Relaxed structures: W2S3Te

In W2S3Te, every W atom was replaced by Mo, Sn or Re. Each began in the structure of W2S3Te, and the atoms and the lattice relaxed within its symmetry.

W2S3Te (Pm), relaxed in HSE06+D3(BJ) (our DFT code):
{"group": "Pm", "cell": {"a": 5.512, "b": 3.205, "c": 6.545, "beta": 105.96}, "sites": [["S", "1a", 0.5835, 0, 0.7536], ["S", "1b", 0.0818, 0.5, 0.7467], ["S", "1b", 0.2416, 0.5, 0.2366], ["Te", "1a", 0.7627, 0, 0.2984], ["W", "1a", 0.0003, 0, 0.9922], ["W", "1b", 0.4908, 0.5, 0.9922]]}

W2S3Te (Pm), relaxed in rev-vdW-DF2 (CP2K):
{"group": "Pm", "cell": {"a": 5.622, "b": 3.275, "c": 6.883, "beta": 105.15}, "sites": [["S", "1a", 0.5892, 0, 0.7658], ["S", "1b", 0.0863, 0.5, 0.7564], ["S", "1b", 0.2361, 0.5, 0.224], ["Te", "1a", 0.7579, 0, 0.2896], ["W", "1a", 0.0011, 0, 0.9919], ["W", "1b", 0.49, 0.5, 0.992]]}

Mo2S3Te (Pm), relaxed in rVV10 (our DFT code):
{"group": "Pm", "cell": {"a": 5.696, "b": 3.312, "c": 6.818, "beta": 105.46}, "sites": [["Mo", "1a", 0.0013, 0, 0.992], ["Mo", "1b", 0.4896, 0.5, 0.9919], ["S", "1a", 0.5889, 0, 0.7635], ["S", "1b", 0.0856, 0.5, 0.7537], ["S", "1b", 0.2371, 0.5, 0.2277], ["Te", "1a", 0.7582, 0, 0.2909]]}

Mo2S3Te (Pm), relaxed in optPBE-vdW (VASP):
{"group": "Pm", "cell": {"a": 5.671, "b": 3.297, "c": 6.949, "beta": 105.11}, "sites": [["Mo", "1a", 0.0015, 0, 0.9925], ["Mo", "1b", 0.4897, 0.5, 0.9923], ["S", "1a", 0.5908, 0, 0.7692], ["S", "1b", 0.0872, 0.5, 0.7597], ["S", "1b", 0.2355, 0.5, 0.2224], ["Te", "1a", 0.7561, 0, 0.2837]]}

Mo2S3Te (Pm), relaxed in HSE06+D3(BJ) (our DFT code):
{"group": "Pm", "cell": {"a": 5.502, "b": 3.198, "c": 6.505, "beta": 105.97}, "sites": [["Mo", "1a", 0.0005, 0, 0.9919], ["Mo", "1b", 0.4903, 0.5, 0.992], ["S", "1a", 0.5839, 0, 0.7542], ["S", "1b", 0.0823, 0.5, 0.7467], ["S", "1b", 0.2412, 0.5, 0.2368], ["Te", "1a", 0.7625, 0, 0.2981]]}

Mo2S3Te (Pm), relaxed in rev-vdW-DF2 (CP2K):
{"group": "Pm", "cell": {"a": 5.642, "b": 3.286, "c": 6.826, "beta": 105.31}, "sites": [["Mo", "1a", 0.0011, 0, 0.9918], ["Mo", "1b", 0.4897, 0.5, 0.9917], ["S", "1a", 0.5885, 0, 0.764], ["S", "1b", 0.0861, 0.5, 0.7546], ["S", "1b", 0.2368, 0.5, 0.2263], ["Te", "1a", 0.7585, 0, 0.2914]]}

Sn2S3Te (Pm), relaxed in r2SCAN+D3(BJ) (our DFT code):
{"group": "Pm", "cell": {"a": 6.514, "b": 3.772, "c": 6.683, "beta": 108.49}, "sites": [["S", "1a", 0.3642, 0, 0.7633], ["S", "1b", 0.3498, 0.5, 0.2171], ["S", "1b", 0.8663, 0.5, 0.7682], ["Sn", "1a", 0.1115, 0, 0.9962], ["Sn", "1b", 0.6012, 0.5, 0.9902], ["Te", "1a", 0.8678, 0, 0.2849]]}

Sn2S3Te (Pm), relaxed in rVV10 (our DFT code):
{"group": "Pm", "cell": {"a": 6.657, "b": 3.797, "c": 6.699, "beta": 109.44}, "sites": [["S", "1a", 0.7509, 0, 0.3564], ["S", "1b", 0.226, 0.5, 0.3572], ["S", "1b", 0.7598, 0.5, 0.8636], ["Sn", "1a", 0.0004, 0, 0.1123], ["Sn", "1b", 0.9822, 0.5, 0.5958], ["Te", "1a", 0.3004, 0, 0.8755]]}

Sn2S3Te (Pm), relaxed in optPBE-vdW (VASP):
{"group": "Pm", "cell": {"a": 6.67, "b": 3.785, "c": 6.838, "beta": 108.81}, "sites": [["S", "1a", 0.3592, 0, 0.7599], ["S", "1b", 0.3534, 0.5, 0.2183], ["S", "1b", 0.8673, 0.5, 0.7684], ["Sn", "1a", 0.1119, 0, 0.9989], ["Sn", "1b", 0.5967, 0.5, 0.9845], ["Te", "1a", 0.8722, 0, 0.2895]]}

Sn2S3Te (Pm), relaxed in HSE06+D3(BJ) (our DFT code):
{"group": "Pm", "cell": {"a": 6.425, "b": 3.746, "c": 6.427, "beta": 108.88}, "sites": [["S", "1a", 0.7556, 0, 0.3626], ["S", "1b", 0.2249, 0.5, 0.3519], ["S", "1b", 0.7605, 0.5, 0.8639], ["Sn", "1a", 0.9965, 0, 0.1117], ["Sn", "1b", 0.9901, 0.5, 0.602], ["Te", "1a", 0.292, 0, 0.8686]]}

Sn2S3Te (Pm), relaxed in rev-vdW-DF2 (CP2K):
{"group": "Pm", "cell": {"a": 6.62, "b": 3.796, "c": 6.683, "beta": 109.26}, "sites": [["S", "1a", 0.7483, 0, 0.3552], ["S", "1b", 0.2292, 0.5, 0.3583], ["S", "1b", 0.7587, 0.5, 0.8651], ["Sn", "1a", 0.0023, 0, 0.1132], ["Sn", "1b", 0.9808, 0.5, 0.5956], ["Te", "1a", 0.3005, 0, 0.8733]]}

Re2S3Te (Pm), unstable to distortion according to a learned potential, relaxed in rVV10 (our DFT code):
{"group": "Pm", "cell": {"a": 5.95, "b": 3.172, "c": 6.71, "beta": 103.31}, "sites": [["Re", "1a", 0.0373, 0, 0.9919], ["Re", "1b", 0.44, 0.5, 0.9883], ["S", "1a", 0.6207, 0, 0.7923], ["S", "1b", 0.0847, 0.5, 0.7317], ["S", "1b", 0.2324, 0.5, 0.2513], ["Te", "1a", 0.7456, 0, 0.2643]]}

Re2S3Te (Pm), unstable to distortion according to a learned potential, relaxed in optPBE-vdW (VASP):
{"group": "Pm", "cell": {"a": 5.929, "b": 3.16, "c": 6.864, "beta": 102.92}, "sites": [["Re", "1a", 0.0369, 0, 0.9923], ["Re", "1b", 0.4406, 0.5, 0.9891], ["S", "1a", 0.6225, 0, 0.7979], ["S", "1b", 0.0869, 0.5, 0.7388], ["S", "1b", 0.2301, 0.5, 0.2453], ["Te", "1a", 0.7438, 0, 0.2563]]}

Re2S3Te (Pm), unstable to distortion according to a learned potential, relaxed in HSE06+D3(BJ) (our DFT code):
{"group": "Pm", "cell": {"a": 6.011, "b": 3.053, "c": 6.271, "beta": 105.17}, "sites": [["Re", "1a", 0.026, 0, 0.9937], ["Re", "1b", 0.4453, 0.5, 0.9873], ["S", "1a", 0.6169, 0, 0.7833], ["S", "1b", 0.0854, 0.5, 0.7309], ["S", "1b", 0.2378, 0.5, 0.2526], ["Te", "1a", 0.7494, 0, 0.2718]]}

Re2S3Te (Pm), unstable to distortion according to a learned potential, relaxed in rev-vdW-DF2 (CP2K):
{"group": "Pm", "cell": {"a": 5.855, "b": 3.136, "c": 6.739, "beta": 102.84}, "sites": [["Re", "1a", 0.0372, 0, 0.9912], ["Re", "1b", 0.4395, 0.5, 0.9875], ["S", "1a", 0.6214, 0, 0.7932], ["S", "1b", 0.0862, 0.5, 0.7335], ["S", "1b", 0.2314, 0.5, 0.2487], ["Te", "1a", 0.745, 0, 0.2657]]}

Sn2S3Te (Pm), held on the lattice of W2S3Te, relaxed in r2SCAN+D3(BJ) (our DFT code):
{"group": "Pm", "cell": {"a": 5.604, "b": 3.258, "c": 6.832, "beta": 105.36}, "sites": [["S", "1a", 0.5461, 0, 0.6093], ["S", "1b", 0.1505, 0.5, 0.7485], ["S", "1b", 0.1827, 0.5, 0.2369], ["Sn", "1a", 0.9363, 0, 0.9406], ["Sn", "1b", 0.5165, 0.5, 0.0614], ["Te", "1a", 0.8286, 0, 0.423]]}

Sn2S3Te (Pm), held on the lattice of W2S3Te, relaxed in rVV10 (our DFT code):
{"group": "Pm", "cell": {"a": 5.689, "b": 3.309, "c": 6.868, "beta": 105.39}, "sites": [["S", "1a", 0.5377, 0, 0.6043], ["S", "1b", 0.152, 0.5, 0.7428], ["S", "1b", 0.1872, 0.5, 0.2452], ["Sn", "1a", 0.9397, 0, 0.9437], ["Sn", "1b", 0.5143, 0.5, 0.0595], ["Te", "1a", 0.8298, 0, 0.4242]]}

Sn2S3Te (Pm), held on the lattice of W2S3Te, relaxed in optPBE-vdW (VASP):
{"group": "Pm", "cell": {"a": 5.67, "b": 3.299, "c": 7.006, "beta": 105.03}, "sites": [["S", "1a", 0.5403, 0, 0.602], ["S", "1b", 0.157, 0.5, 0.75], ["S", "1b", 0.1789, 0.5, 0.2376], ["Sn", "1a", 0.9355, 0, 0.9384], ["Sn", "1b", 0.5145, 0.5, 0.0651], ["Te", "1a", 0.8346, 0, 0.4266]]}

Sn2S3Te (Pm), held on the lattice of W2S3Te, relaxed in HSE06+D3(BJ) (our DFT code):
{"group": "Pm", "cell": {"a": 5.517, "b": 3.207, "c": 6.549, "beta": 106.01}, "sites": [["S", "1a", 0.5436, 0, 0.6176], ["S", "1b", 0.1398, 0.5, 0.7328], ["S", "1b", 0.1956, 0.5, 0.2514], ["Sn", "1a", 0.945, 0, 0.9501], ["Sn", "1b", 0.5138, 0.5, 0.0482], ["Te", "1a", 0.823, 0, 0.4197]]}

Sn2S3Te (Pm), held on the lattice of W2S3Te, relaxed in rev-vdW-DF2 (CP2K):
{"group": "Pm", "cell": {"a": 5.622, "b": 3.275, "c": 6.885, "beta": 105.13}, "sites": [["S", "1a", 0.5283, 0, 0.6], ["S", "1b", 0.1592, 0.5, 0.7435], ["S", "1b", 0.1865, 0.5, 0.2482], ["Sn", "1a", 0.9343, 0, 0.9389], ["Sn", "1b", 0.5166, 0.5, 0.064], ["Te", "1a", 0.8359, 0, 0.4252]]}
